Relaxed structures: WMoSe2Te2

One point defect at a time was put into WMoSe2Te2: Te vacancy; Te-on-W antisite. The perfect cell has 24 atoms. Its lattice was held, and the atoms relaxed.

A neutral Te vacancy in WMoSe2Te2 (P-6m2), 24-atom cell, relaxed in rev-vdW-DF2 (VASP):
{"group": "P3m1", "cell": {"a": 6.824, "c": 13.617}, "sites": [["Mo", "1a", 0, 0, 0.4983], ["Mo", "3d", 0.0214, 0.5107, 0.4997], ["Se", "1a", 0, 0, 0.1222], ["Se", "1a", 0, 0, 0.8798], ["Se", "3d", 0.001, 0.5005, 0.122], ["Se", "3d", 0.5004, 0.0007, 0.8797], ["Te", "1b", "1/3", "2/3", 0.6435], ["Te", "3d", 0.3338, 0.1669, 0.3631], ["Te", "3d", 0.3395, 0.1697, 0.632], ["W", "1b", "1/3", "2/3", 0.0003], ["W", "3d", 0.3333, 0.1667, 0.0011]]}

A neutral Te-on-W antisite in WMoSe2Te2 (P-6m2), 24-atom cell, relaxed in rev-vdW-DF2 (VASP):
{"group": "Amm2", "cell": {"a": 13.617, "b": 6.824, "c": 11.819}, "sites": [["Mo", "2a", 0, 0, 0.3291], ["Mo", "2a", 0, 0, 0.8285], ["Mo", "4d", 0, 0.2499, 0.5797], ["Se", "4c", 0.3791, 0, 0.3258], ["Se", "4c", 0.3817, 0, 0.827], ["Se", "8f", 0.3695, 0.222, 0.083], ["Te", "2b", 0.5, 0, 0.5366], ["Te", "4c", 0.1362, 0, 0.9956], ["Te", "4c", 0.1367, 0, 0.496], ["Te", "8f", 0.1372, 0.2499, 0.2461], ["W", "2b", 0.5, 0, 0.9966], ["W", "4e", 0.5, 0.2394, 0.2424]]}
